Computed properties of Ag3PSe4 (I-43m)

Ag3PSe4 was derived from Na3PSe4 (I-43m) by replacing Na by Ag.

How was it computed?
VASP relaxed the cell in PBEsol, with PBE PAW potentials (P, Se, Ag), a 520 eV cutoff, Gaussian smearing of 0.1 eV. That geometry also served for r2SCAN (VASP). A copy was also relaxed with the machine-learned potential PET-OMAD-S.

Computing times, on virtual CPUs of a shared server
Method | k-points | Work | Runs | Total CPU time
PBEsol (VASP) | 8×8×8 | 6 cells of 8 atoms, relaxed, some with phonons and elastic constants | 96 | 12 h
r2SCAN (VASP) | 8×8×8 | 6 cells of 8 atoms, fixed geometry | 19 | 1.9 h
PET-OMAD-S | n/a | 6 cells of 8 atoms, relaxed, some with phonons and elastic constants | 92 | 0.5 min
This crystal was computed as one of a series. A total includes any relaxation, mostly from another method's geometry, and further runs for band edges, spin states, other properties or references, whose cells and meshes can differ.

A machine-learned potential finds that this structure, once disturbed, distorts and gains at least 74 meV per atom. The formation energy's elemental references include orthorhombic P.

What does the calculation predict?
Method | Band gap (eV) | Formation energy (eV/atom) | Volume per atom (Å³) | Highest TO phonon at Γ (cm⁻¹)
PBEsol | 0.00 | 0.058 | 20.73 | 393
PET-OMAD-S | n/a | 0.034 | 20.39 | 393
r2SCAN | 0.30 | n/a | n/a | n/a

It has no band gap in PBEsol.

What is known of its stability?
At 0 K, PBEsol finds it unstable, with imaginary vibration at the zone centre (down to 51i cm⁻¹). In PBEsol it is unstable against its elements.

Where are the atoms?
The crystal is cubic (I-43m). Its primitive cell in POSCAR format:
Ag3PSe4
1.0
-3.4612 3.4612 3.4612
3.4612 -3.4612 3.4612
3.4612 3.4612 -3.4612
Ag P Se
3 1 4
Direct
0 0.5 0.5
0.5 0 0.5
0.5 0.5 0
0 0 0
0.3718 0 0
0 0.3718 0
0 0 0.3718
0.6282 0.6282 0.6282

P has 4 Se at 2.23 Å.